VMn5As4 (Cmc21)

The starting structure is that of Mn3As2 (Cmc21), with the Mn on one of its sites replaced by V.

Method
VASP relaxed the atoms and the lattice in PBE, with PBE PAW potentials (V_pv, Mn_pv, As), a 520 eV cutoff, Gaussian smearing of 0.1 eV and 8×8×2 k-points along the computed cell's own vectors. The spins are collinear and spin–orbit coupling is left out, so no moment has an orbital part. An atom's moment is the part within a sphere round it, so the atoms' moments needn't add up to the cell's. In a test, such moments on V to Ni lay typically 0.2 to 0.4 μB from measured ordered moments. In a test, a search of spin orders like the one below ended with antiparallel spins for three in four known antiferromagnets, and with parallel ones for seven in eight ferromagnets.

Computing times, on virtual CPUs of a shared Intel Xeon server
Method | k-points | Work | Runs | Total CPU time
PBE (VASP) | 8×8×2 | 1 cell of 20 atoms, relaxed | 5 | 8.7 h
A total includes any relaxation, mostly from another method's geometry, and further runs for band edges, spin states, other properties or references, whose cells and meshes can differ.

The PBE formation energy is against the pure elements, each relaxed by the same method, and has no fitted corrections. In a test on known compounds, such values lay typically 0.05 eV per atom from measured enthalpies, and over 0.18 in one case of ten. It doesn't show whether the crystal is stable against other compounds.

Structure
The crystal is orthorhombic, Cmc21 (No. 36), with a = 3.486 Å, b = 13.047 Å, c = 12.805 Å. These and the sites are of the conventional cell, and the computed one has 20 atoms.

Element | Site | Position | Spin moment in PBE (μB)
V | 4a | 0, 0.6360, 0.4884 | −0.39
Mn | 4a | 0, 0.1682, 0.8934 | 3.12
Mn | 4a | 0, 0.5518, 0.1311 | 2.87
Mn | 4a | 0, 0.0317, 0.3104 | 2.61
Mn | 4a | 0, 0.2315, 0.1749 | 2.61
Mn | 4a | 0, 0.1157, 0.6405 | 2.17
As | 4a | 0, 0.7259, 0.0287 | −0.06
As | 4a | 0, 0.4018, 0.2690 | −0.10
As | 4a | 0, 0.6641, 0.2969 | −0.08
As | 4a | 0, 0.0056, 0.9967 | −0.08

Results
Property | Method and value
Net spin moment of the 20-atom cell | PBE gives 25.60 μB
Formation energy | PBE gives −0.179 eV/atom
Volume | PBE gives 14.56 Å³ per atom

In PBE the state given has antiparallel spins that don't cancel, and no gap or one of under 0.1 eV. Its spins started with sizes of 2.5 μB on V and 4 μB on Mn. The crystal was first relaxed from a start with parallel spins, and two other patterns of signs were then tried at that geometry. The first state is the one given. The nearest other had antiparallel spins that don't cancel, with a net moment of 19.24 μB for this cell, and lay 11 meV per atom of Mn or V above it. An order that wasn't tried may lie lower. The relaxation kept the symmetry of the atoms and their starting spins. Any distortions of under 0.02 Å were then averaged out.